Ba4Zr3PbO12 (Im-3m)

Ba4Zr3PbO12 was derived from BaTiO3 (Pm-3m) by replacing Ti by Zr, then replacing 25% of the Zr by Pb in an ordered pattern.

Structure relaxed by LDA in the program VASP. Relaxed separately: the machine-learned potential SevenNet-0.

Computing times, on virtual CPUs of a shared server
Method | k-points | One run
LDA (VASP) | 5×5×5 | 3.3 min on 2 CPUs
SevenNet-0 | n/a | under 1 s on 1 CPU
One run is the wall time to compute the 20-atom cell from scratch, at fixed geometry with those k-points, plus any analysis of its bands, orbitals and charges, which differs between methods.

Spin-orbit coupling is left out of the properties listed below, though the crystal holds Pb.

The crystal is cubic (Im-3m). Its primitive cell in extended XYZ format, in Å:
20
Lattice="-7.2388 0 0 -2.4129 6.8249 0 -2.4129 -3.4124 -5.9105" pbc="T T T"
O -6.008 1.74 0
O -8.445 3.412 -2.955
O -3.619 0 -2.955
O -3.643 5.085 0
O -3.595 2.542 -4.403
O -1.23 0.87 -1.507
O -6.032 4.266 -1.478
O -6.032 -0.853 -4.433
O -6.008 -0.87 -1.507
O -8.445 0.853 -4.433
O -3.643 -2.542 -4.403
O -3.619 2.559 -1.478
Pb 0 0 0
Zr -2.413 1.706 -2.955
Zr -4.826 -1.706 -2.955
Zr -4.826 3.412 0
Ba -3.619 0 0
Ba -6.032 1.706 -2.955
Ba -1.206 -1.706 -2.955
Ba -1.206 3.412 0

Zr has 6 O at 2.05 to 2.09 Å; Pb has 6 O at 2.13 Å.

At 0 K, SevenNet-0 finds a vibration that is very soft or unstable. Its LDA energy of mixing from BaZrO3 and BaPbO3 in the Pm-3m structure is −11 meV/atom.

Band gap (eV): LDA gives 2.52
Formation energy (eV/atom): LDA gives −3.295, SevenNet-0 gives −2.881
Volume per atom (Å³): LDA gives 14.60, SevenNet-0 gives 15.62
Bulk modulus (GPa): SevenNet-0 gives 136
Harmonic-mean electron mass (m_e): LDA gives 0.373

In LDA the gap is indirect; the valence edge is mainly O p; the conduction edge is mainly Pb s and O p.